ZnTa4In5 (P4/mmm)

ZnTa4In5 was built from MgZr4In5 (P4/mmm) by replacing Mg by Zn, then replacing Zr by Ta.

Structure relaxed by r2SCAN in our DFT code. Relaxed separately: the hybrid HSE06 (our DFT code), PBEsol (our DFT code) and the machine-learned potential MACE-MPA-0.

Computing times, on virtual CPUs of a shared AMD EPYC server
Method | k-points | One run
r2SCAN (our DFT code) | 10×10×2 | 47 s on 1 CPU
r2SCAN (VASP) | 10×10×2 | not given
PBEsol (our DFT code) | 10×10×2 | 36 s on 1 CPU
r2SCAN+SOC (our DFT code) | 10×10×2 | 74 s on 2 CPUs
HSE06 (our DFT code) | 10×10×2 | 36 s on 8 CPUs
MACE-MPA-0 | n/a | under 1 s on 1 CPU
One run is the wall time to compute the 10-atom cell from scratch, at fixed geometry with those k-points, plus any analysis of its bands, orbitals and charges, which differs between methods.

A machine-learned potential finds that this structure, once disturbed, distorts and gains at least 39 meV per atom. HSE06 tends to make a metal's bands too wide and its moments too large, so a GGA is often nearer to measurement. The density of states is a broadened average over interpolated bands, and can be 20% or more from the value at the Fermi level itself.

Property | r2SCAN | HSE06 | PBEsol | MACE-MPA-0
Formation energy (eV/atom) | 0.181 | 0.167 | 0.207 | 0.241
Volume per atom (Å³) | 19.47 | 19.56 | 19.09 | 19.48
Density of states at E_F (states/eV per atom) | 0.52 | 0.45 | 0.56 | n/a
Highest phonon at Γ (cm⁻¹) | n/a | n/a | 181 | 145

It has no band gap in r2SCAN, and the states at the Fermi level are mainly Ta d. It has none in HSE06 either.

At 0 K, PBEsol finds it unstable, with imaginary vibration at the zone centre (down to 33i cm⁻¹). In r2SCAN it is unstable against its elements.

The crystal is tetragonal (P4/mmm). Its primitive cell in extended XYZ format, in Å:
10
Lattice="2.9276 0 0 0 2.9276 0 0 0 22.7192" pbc="T T T"
Zn 0 0 0
Ta 0 0 4.579
Ta 0 0 18.14
Ta 0 0 9.104
Ta 0 0 13.615
In 1.464 1.464 11.36
In 1.464 1.464 2.316
In 1.464 1.464 20.404
In 1.464 1.464 6.843
In 1.464 1.464 15.876